Relaxed structures: HfZrS2Se2

Sheets with different numbers of (100) layers were taken from layered HfZrS2Se2, stacked as in the bulk. Indices refer to the conventional cell of the ordered crystal (C2/m). Each sheet stands free in vacuum, and its atoms and in-plane lattice relaxed.

HfZrS2Se2 (C2/m), relaxed in PBE+D3(BJ) (GPAW):
{"group": "C2/m", "cell": {"a": 13.397, "b": 3.668, "c": 6.351, "beta": 117.4}, "sites": [["Hf", "2a", 0, 0, 0], ["S", "4i", 0.12, 0.5, 0.2823], ["Se", "4i", 0.1368, 0, 0.8003], ["Zr", "2d", 0, 0.5, 0.5]]}

A sheet of HfZrS2Se2 (C2/m), 1 layer, relaxed in PBE+D3(BJ) (GPAW):
6
Lattice="6.3726 0 0 0 3.6841 0 0 0 16.2537" pbc="T T F"
Se 2.118 0 6.495
S 5.318 1.842 6.708
Hf 0 0 8.127
Zr 3.186 1.842 8.127
S 1.055 1.842 9.546
Se 4.255 0 9.759

A sheet of HfZrS2Se2 (C2/m), 2 layers, relaxed in PBE+D3(BJ) (GPAW):
12
Lattice="6.3617 0 0 0 3.6761 0 0 0 22.2008" pbc="T T F"
Se 2.112 0 6.475
S 5.316 1.838 6.697
Hf 0.007 0 8.118
Zr 3.182 1.838 8.11
S 1.062 1.838 9.545
Se 4.244 0 9.735
Se 5.391 1.838 12.465
S 2.212 0 12.656
Zr 0.092 0 14.09
Hf 3.266 1.838 14.083
S 4.319 0 15.503
Se 1.162 1.838 15.726
